Crystal record: AuCoS2 (C2/c)

The starting structure is a calculated one from the Alexandria database (agm003137144).

How was it computed?
VASP relaxed the cell in PBEsol, with PBE PAW potentials (S, Co, Au), a 500 eV cutoff, Gaussian smearing of 0.1 eV. That geometry also served for r2SCAN (GPAW). A copy was also relaxed with the machine-learned potential MACE-MPA-0.

Computing times, on virtual CPUs of a shared Intel Xeon server
Method | k-points | One run
PBEsol (VASP) | 12×7×12 | not given
r2SCAN (GPAW) | 12×7×12 | 27 min on 8 CPUs
HSE06 (VASP) | 7×4×7 | not given
MACE-MPA-0 | n/a | under 1 s on 1 CPU
PBEsol+DMFT (w2dynamics) | 10×6×10 | not given
One run is the wall time to compute the 8-atom cell from scratch, at fixed geometry with those k-points, plus any analysis of its bands, orbitals and charges, which differs between methods. DMFT's k-points and times are for primitive cells, which can have fewer atoms, and one run covers its bands and all the iterations of its loop.

The properties listed below are for a state with no moment on Co. The formation energy's elemental references include the S8 molecule.

Where are the atoms?
data_AuCoS2
_symmetry_space_group_name_H-M 'C2/c'
_symmetry_Int_Tables_number 15
_cell_length_a 13.818
_cell_length_b 3.32
_cell_length_c 5.804
_cell_angle_alpha 90
_cell_angle_beta 105.91
_cell_angle_gamma 90
loop_
_atom_site_label
_atom_site_fract_x
_atom_site_fract_y
_atom_site_fract_z
S1 0.334 0.2648 0.3852
Co1 0.25 0.25 0
Au1 0 0 0

Co has 6 S at 2.19 to 2.27 Å.

What does the calculation predict?
Method | Band gap (eV) | Formation energy (eV/atom) | Volume per atom (Å³) | Bulk modulus (GPa)
PBEsol | 0.00 | −0.350 | 16.00 | n/a
MACE-MPA-0 | n/a | −0.258 | 16.99 | 90
r2SCAN | 0.16 | n/a | n/a | n/a

It has no band gap in PBEsol. Dynamical mean-field theory (PBEsol+DMFT in w2dynamics; U = 7.3 eV and J = 0.88 eV on Co d; a static U of 3 eV on S p) describes the paramagnet at 600 K. Such results depend on U and J, and some true Mott insulators stay metals. The paramagnet is a Fermi liquid. It has a mass enhancement of 1.2 and no large unscreened d moment.

What is known of its stability?
At 0 K, MACE-MPA-0 finds no imaginary vibration in a supercell of 64 atoms.